Monoclinic Hf2Sn2S5Se3 from first principles

Hf2Sn2S5Se3 was modelled from Zr2Sn2S5Se3 (Pm; itself made from SnS2 by substitution) by replacing Zr by Hf.

Method
r2SCAN+D3(BJ): meta-GGA DFT (VASP), gave the structure
HSEsol: hybrid DFT (VASP), at the r2SCAN+D3(BJ) geometry
rev-vdW-DF2: plane-wave DFT (VASP), relaxed for itself

Computing times, on virtual CPUs of a shared Intel Xeon server
Method | k-points | One run
r2SCAN+D3(BJ) (VASP) | 5×9×3 | not given
r2SCAN+D3(BJ) (GPAW) | 5×9×3 | 7.5 min on 8 CPUs
rev-vdW-DF2 (VASP) | 5×9×3 | not given
r2SCAN (VASP) | 5×9×3 | not given
HSEsol (VASP) | 3×5×2 | not given
One run is the wall time to compute the 12-atom cell from scratch, at fixed geometry with those k-points, plus any analysis of its bands, orbitals and charges, which differs between methods.

The formation energy's elemental references include the S8 molecule.

Structure
Monoclinic, Pm (No. 6), with a = 6.472 Å, b = 3.685 Å, c = 12.128 Å, β = 91.2°
S 1b (0.829, 1/2, 0.8787), 1a (0.329, 0, 0.8781), 1b (0.166, 1/2, 0.6210), 1a (0.331, 0, 0.3834), 1b (0.154, 1/2, 0.1132)
Se 1a (0.671, 0, 0.6322), 1b (0.842, 1/2, 0.3706), 1a (0.666, 0, 0.1275)
Hf 1a (0.000, 0, 0.9920), 1a (0.013, 0, 0.5055)
Sn 1b (0.492, 1/2, 0.9993), 1b (0.507, 1/2, 0.4987)

Properties
Property | Method and value
Band gap (eV) | r2SCAN+D3(BJ) gives 0.07, HSEsol gives 0.37, rev-vdW-DF2 gives 0.00
Formation energy (eV/atom) | r2SCAN+D3(BJ) gives −1.092, rev-vdW-DF2 gives −0.960
Volume per atom (Å³) | r2SCAN+D3(BJ) gives 24.10, rev-vdW-DF2 gives 23.99